Computed properties of Zn6Te5Se (P-4m2)

This crystal was derived from Cd6S5Se (P-4m2; itself made from CdS by substitution) by replacing Cd by Zn, then replacing S by Te.

PBEsol: plane-wave DFT (our DFT code), gave the structure
PBE0@PBE: hybrid DFT (GPAW), at the PBEsol geometry
PET-OMAD-S: machine-learned potential, relaxed for itself

Computing times, on virtual CPUs of a shared Intel Xeon (Granite Rapids) server
Method | k-points | One run
PBEsol (our DFT code) | 6×6×2 | 3.3 min on 1 CPU
PBE0@PBE (GPAW) | 4×4×1 | not given
PET-OMAD-S | n/a | under 1 s on 1 CPU
One run is the wall time to compute the 12-atom cell from scratch, at fixed geometry with those k-points, plus any analysis of its bands, orbitals and charges, which differs between methods.

Spin-orbit coupling is left out of the properties listed below, though the crystal holds Te.

Band gap (eV): PBEsol gives 1.11, PBE0@PBE gives 2.78
Formation energy (eV/atom): PBEsol gives −0.434, PET-OMAD-S gives −0.439
Volume per atom (Å³): PBEsol gives 26.94, PET-OMAD-S gives 27.03
Bulk modulus (GPa): PET-OMAD-S gives 50
Harmonic-mean electron mass (m_e): PBEsol gives 0.085
Harmonic-mean hole mass (m_e): PBEsol gives 0.19

In PBEsol the gap is direct; the valence edge is mainly Te p; the conduction edge is mainly Zn s and Te s. mBJ in the program VASP has no result, as it failed a test of convergence.

At 0 K, PET-OMAD-S finds no imaginary vibration in a supercell of 48 atoms.

data_Zn6Te5Se
_symmetry_space_group_name_H-M 'P-4m2'
_symmetry_Int_Tables_number 115
_cell_length_a 4.247
_cell_length_b 4.247
_cell_length_c 17.919
_cell_angle_alpha 90
_cell_angle_beta 90
_cell_angle_gamma 90
loop_
_atom_site_label
_atom_site_fract_x
_atom_site_fract_y
_atom_site_fract_z
Te1 0.5 0.5 0
Te2 0 0 0.171
Te3 0.5 0.5 0.3418
Se1 0 0 0.5
Zn1 0 0.5 0.2565
Zn2 0.5 0 0.0855
Zn3 0.5 0 0.4269